Relaxed structures: RhIrO4

Shear strain was applied to RhIrO4 between [100] and [001]. The strain is the decrease of the right angle between them, in hundredths of a radian. Indices refer to the conventional cell of the ordered crystal (Cmmm). On the tetragonal axes of the simpler crystal in which Rh and Ir aren't told apart, [001] is of the type <001> and [100] is of the type <110>. Only the atoms relaxed in the strained cells.

RhIrO4 (Cmmm), relaxed in r2SCAN (VASP):
{"group": "Cmmm", "cell": {"a": 6.338, "b": 6.391, "c": 3.137}, "sites": [["Ir", "2c", 0, 0.5, 0.5], ["O", "4h", 0.1942, 0, 0.5], ["O", "4i", 0, 0.309, 0], ["Rh", "2a", 0, 0, 0]]}

RhIrO4 (Cmmm), +1.12% shear strain between [100] and [001], relaxed in r2SCAN (VASP):
{"group": "C2/m", "cell": {"a": 6.338, "b": 6.39, "c": 3.137, "beta": 90.64}, "sites": [["Ir", "2d", 0, 0.5, 0.5], ["O", "4g", 0, 0.309, 0], ["O", "4i", 0.1942, 0, 0.5024], ["Rh", "2a", 0, 0, 0]]}

RhIrO4 (Cmmm), +1.12% shear strain between [100] and [001], relaxed in PBE (Quantum ESPRESSO):
{"group": "C2/m", "cell": {"a": 6.389, "b": 6.453, "c": 3.15, "beta": 90.64}, "sites": [["Ir", "2d", 0, 0.5, 0.5], ["O", "4g", 0, 0.3099, 0], ["O", "4i", 0.1955, 0, 0.5022], ["Rh", "2a", 0, 0, 0]]}

RhIrO4 (Cmmm), +2.25% shear strain between [100] and [001], relaxed in r2SCAN (VASP):
{"group": "C2/m", "cell": {"a": 6.339, "b": 6.39, "c": 3.137, "beta": 91.29}, "sites": [["Ir", "2d", 0, 0.5, 0.5], ["O", "4g", 0, 0.309, 0], ["O", "4i", 0.1942, 0, 0.5048], ["Rh", "2a", 0, 0, 0]]}

RhIrO4 (Cmmm), +2.25% shear strain between [100] and [001], relaxed in PBE (Quantum ESPRESSO):
{"group": "C2/m", "cell": {"a": 6.39, "b": 6.453, "c": 3.15, "beta": 91.29}, "sites": [["Ir", "2d", 0, 0.5, 0.5], ["O", "4g", 0, 0.3099, 0], ["O", "4i", 0.1955, 0, 0.5044], ["Rh", "2a", 0, 0, 0]]}

RhIrO4 (Cmmm), +3.38% shear strain between [100] and [001], relaxed in r2SCAN (VASP):
{"group": "C2/m", "cell": {"a": 6.339, "b": 6.39, "c": 3.138, "beta": 91.94}, "sites": [["Ir", "2d", 0, 0.5, 0.5], ["O", "4g", 0, 0.309, 0], ["O", "4i", 0.1942, 0, 0.5072], ["Rh", "2a", 0, 0, 0]]}

RhIrO4 (Cmmm), +3.38% shear strain between [100] and [001], relaxed in PBE (Quantum ESPRESSO):
{"group": "C2/m", "cell": {"a": 6.39, "b": 6.453, "c": 3.15, "beta": 91.94}, "sites": [["Ir", "2d", 0, 0.5, 0.5], ["O", "4g", 0, 0.3099, 0], ["O", "4i", 0.1955, 0, 0.5067], ["Rh", "2a", 0, 0, 0]]}
